Sr2Mn2SiGe (Pmm2)

Sr2Mn2SiGe was built from Sr2Cu2SiGe (Pmm2; itself made from SrCuGe by substitution) by replacing Cu by Mn.

Structure relaxed by PBEsol in the program VASP. Relaxed separately: the machine-learned potential PET-OMat-S.

Computing times, on virtual CPUs of a shared server
Method | k-points | One run
PBEsol (VASP) | 9×8×5 | 3.6 min on 4 CPUs
PET-OMat-S | n/a | under 1 s on 1 CPU
One run is the wall time to compute the 6-atom cell from scratch, at fixed geometry with those k-points, plus any analysis of its bands, orbitals and charges, which differs between methods.

The density of states is a broadened average over interpolated bands, and can be 20% or more from the value at the Fermi level itself. The formation energy's elemental references include antiferromagnetic fcc Mn. Bulk Sr2Mn2SiGe was computed with parallel spins. At its relaxed geometry under PBEsol, one antiparallel start ends about 20 meV per magnetic atom higher, and no other order was tried.

Property | PBEsol | PET-OMat-S
Formation energy (eV/atom) | −0.069 | −0.126
Spin moment per atom (μB) | 1.25 | n/a
Volume per atom (Å³) | 23.92 | 25.38
Bulk modulus (GPa) | n/a | 37
Density of states at E_F (states/eV per atom) | 0.78 | n/a

It has no band gap in PBEsol, and the states at the Fermi level are mainly Mn d.

At 0 K, PET-OMat-S finds no imaginary vibration in a supercell of 24 atoms.

The crystal is orthorhombic (Pmm2). Its primitive cell in JSON:
{"lattice_angstrom": [[4.2583, 0.0, 0.0], [0.0, 4.5797, 0.0], [0.0, 0.0, 7.3589]], "species": ["Si", "Mn", "Mn", "Ge", "Sr", "Sr"], "fractional": [[0.0, 0.5, 0.6654], [0.0, 0.5, 0.9962], [0.5, 0.5, 0.5039], [0.5, 0.5, 0.1679], [0.5, 0.0, 0.8322], [0.0, 0.0, 0.3345]]}